Relaxed structures: MnFe2Co

Films of MnFe2Co with (110) faces were cut to different thicknesses. Each has the bulk's composition, and bare surfaces. The in-plane lattice was held at the bulk's, and all atoms relaxed.

MnFe2Co (P4mm), spin-polarized, relaxed in PBE (GPAW):
{"group": "P4mm", "cell": {"a": 2.835, "c": 5.698}, "sites": [["Co", "1a", 0, 0, 0.7515], ["Fe", "1a", 0, 0, 0.2517], ["Fe", "1b", 0.5, 0.5, 0.0007], ["Mn", "1b", 0.5, 0.5, 0.496]]}

The (110) surface of MnFe2Co (P4mm), 4.0 Å film, spin-polarized, relaxed in PBE (GPAW):
8
Lattice="5.6979 0 0 0 4.0089 0 0 0 14.9996" pbc="T T F"
Mn 2.767 0 6.05
Fe 0.1 0 6.377
Co 1.415 2.004 6.671
Fe 4.265 2.004 6.781
Fe 4.265 0 8.218
Co 1.415 0 8.328
Fe 0.1 2.004 8.623
Mn 2.767 2.004 8.949

The (110) surface of MnFe2Co (P4mm), 6.0 Å film, spin-polarized, relaxed in PBE (GPAW):
12
Lattice="5.6979 0 0 0 4.0089 0 0 0 16.9993" pbc="T T F"
Mn 2.799 0 6.381
Fe 0.025 0 6.527
Fe 4.308 2.004 6.486
Co 1.415 2.004 6.606
Co 1.427 0 8.5
Fe 4.26 0 8.5
Mn 2.873 2.004 8.5
Fe 5.683 2.004 8.5
Co 1.415 2.004 10.393
Fe 0.025 0 10.473
Fe 4.308 2.004 10.513
Mn 2.799 0 10.619

The (110) surface of MnFe2Co (P4mm), 8.0 Å film, spin-polarized, relaxed in PBE (GPAW):
16
Lattice="5.6979 0 0 0 4.0089 0 0 0 18.9989" pbc="T T F"
Mn 2.809 0 6.427
Fe 0.013 0 6.529
Fe 4.308 2.004 6.482
Co 1.409 2.004 6.601
Co 1.427 0 8.512
Fe 4.263 0 8.493
Mn 2.873 2.004 8.483
Fe 5.691 2.004 8.506
Mn 2.873 0 10.516
Fe 5.691 0 10.493
Co 1.427 2.004 10.487
Fe 4.263 2.004 10.505
Co 1.409 0 12.398
Fe 4.308 0 12.517
Fe 0.013 2.004 12.47
Mn 2.809 2.004 12.572
